Relaxed structures: Pd3B

Films of Pd3B with (001) faces were cut to different thicknesses. Each has the bulk's composition, and bare surfaces. The in-plane lattice was held at the bulk's, and all atoms relaxed.

Pd3B (Pnma), relaxed in PBEsol (VASP):
{"group": "Pnma", "cell": {"a": 5.456, "b": 7.541, "c": 4.827}, "sites": [["B", "4c", 0.1124, 0.75, 0.5644], ["Pd", "4c", 0.0375, 0.25, 0.8455], ["Pd", "8d", 0.18, 0.0704, 0.3273]]}

The (001) surface of Pd3B (Pnma), 4.8 Å film, relaxed in PBEsol (VASP):
16
Lattice="5.4556 0 0 0 7.541 0 0 0 17.2048" pbc="T T F"
Pd 1.062 0.463 6.99
Pd 1.062 3.307 6.99
B 5.101 1.885 7.204
Pd 2.55 5.656 7.158
Pd 3.719 0.498 7.698
Pd 3.719 3.273 7.698
Pd 5.259 5.656 7.907
B 2.102 1.885 8.174
B 3.354 5.656 9.03
Pd 0.196 1.885 9.298
Pd 1.736 4.268 9.507
Pd 1.736 7.043 9.507
Pd 2.905 1.885 10.046
B 0.355 5.656 10.001
Pd 4.394 4.234 10.214
Pd 4.394 7.078 10.214

The (001) surface of Pd3B (Pnma), 7.2 Å film, relaxed in PBEsol (VASP):
24
Lattice="5.4556 0 0 0 7.541 0 0 0 19.6182" pbc="T T F"
Pd 2.457 5.656 7.044
Pd 0.997 0.488 7.063
B 5 1.885 7.103
Pd 0.997 3.282 7.063
Pd 3.672 0.5 7.716
Pd 3.672 3.27 7.716
Pd 5.219 5.656 7.841
B 2.104 1.885 8.253
B 3.362 5.656 8.854
Pd 0.183 1.885 9.365
Pd 1.743 4.309 9.466
Pd 1.743 7.002 9.466
Pd 4.471 4.309 10.152
Pd 4.471 7.002 10.152
Pd 2.911 1.885 10.254
B 0.634 5.656 10.764
B 4.832 1.885 11.365
Pd 2.491 5.656 11.777
Pd 0.944 0.5 11.902
Pd 0.944 3.27 11.902
B 2.272 1.885 12.515
Pd 3.725 0.488 12.555
Pd 3.725 3.282 12.555
Pd 5.185 5.656 12.574

The (001) surface of Pd3B (Pnma), 9.7 Å film, relaxed in PBEsol (VASP):
32
Lattice="5.4556 0 0 0 7.541 0 0 0 22.0316" pbc="T T F"
Pd 1.035 0.48 7.044
Pd 1.035 3.29 7.044
B 5.04 1.885 7.088
Pd 2.499 5.656 7.065
Pd 3.712 0.493 7.699
Pd 3.712 3.278 7.699
Pd 5.251 5.656 7.88
B 2.15 1.885 8.218
B 3.387 5.656 8.89
Pd 0.218 1.885 9.321
Pd 1.764 4.311 9.472
Pd 1.764 7 9.472
Pd 2.922 1.885 10.217
Pd 4.484 4.299 10.18
Pd 4.484 7.012 10.18
B 0.621 5.656 10.737
B 4.835 1.885 11.295
Pd 2.534 5.656 11.815
Pd 0.972 0.529 11.851
Pd 0.972 3.242 11.851
Pd 3.692 0.541 12.56
Pd 3.692 3.23 12.56
Pd 5.238 5.656 12.71
B 2.068 1.885 13.142
B 3.306 5.656 13.813
Pd 0.204 1.885 14.152
Pd 1.743 4.263 14.332
Pd 1.743 7.048 14.332
B 0.415 5.656 14.943
Pd 2.957 1.885 14.967
Pd 4.421 4.251 14.988
Pd 4.421 7.061 14.988

The (001) surface of Pd3B (Pnma), 12.1 Å film, relaxed in PBEsol (VASP):
40
Lattice="5.4556 0 0 0 7.541 0 0 0 24.445" pbc="T T F"
Pd 1.02 0.483 7.038
Pd 1.02 3.287 7.038
B 5.024 1.885 7.091
Pd 2.48 5.656 7.06
Pd 3.694 0.496 7.701
Pd 3.694 3.274 7.701
Pd 5.226 5.656 7.87
B 2.129 1.885 8.233
B 3.365 5.656 8.888
Pd 0.194 1.885 9.327
Pd 1.738 4.305 9.457
Pd 1.738 7.006 9.457
Pd 2.906 1.885 10.237
Pd 4.461 4.294 10.175
Pd 4.461 7.017 10.175
B 0.591 5.656 10.707
B 4.811 1.885 11.306
Pd 2.505 5.656 11.772
Pd 0.959 0.537 11.856
Pd 0.959 3.233 11.856
Pd 3.687 0.537 12.589
Pd 3.687 3.233 12.589
Pd 5.233 5.656 12.673
B 2.083 1.885 13.139
B 3.318 5.656 13.738
Pd 0.178 1.885 14.208
Pd 1.733 4.294 14.27
Pd 1.733 7.017 14.27
Pd 4.466 4.305 14.988
Pd 4.466 7.006 14.988
Pd 2.922 1.885 15.118
B 0.638 5.656 15.556
B 4.857 1.885 16.212
Pd 2.498 5.656 16.575
Pd 0.966 0.496 16.744
Pd 0.966 3.274 16.744
Pd 3.748 0.483 17.407
B 2.297 1.885 17.354
Pd 3.748 3.287 17.407
Pd 5.207 5.656 17.385
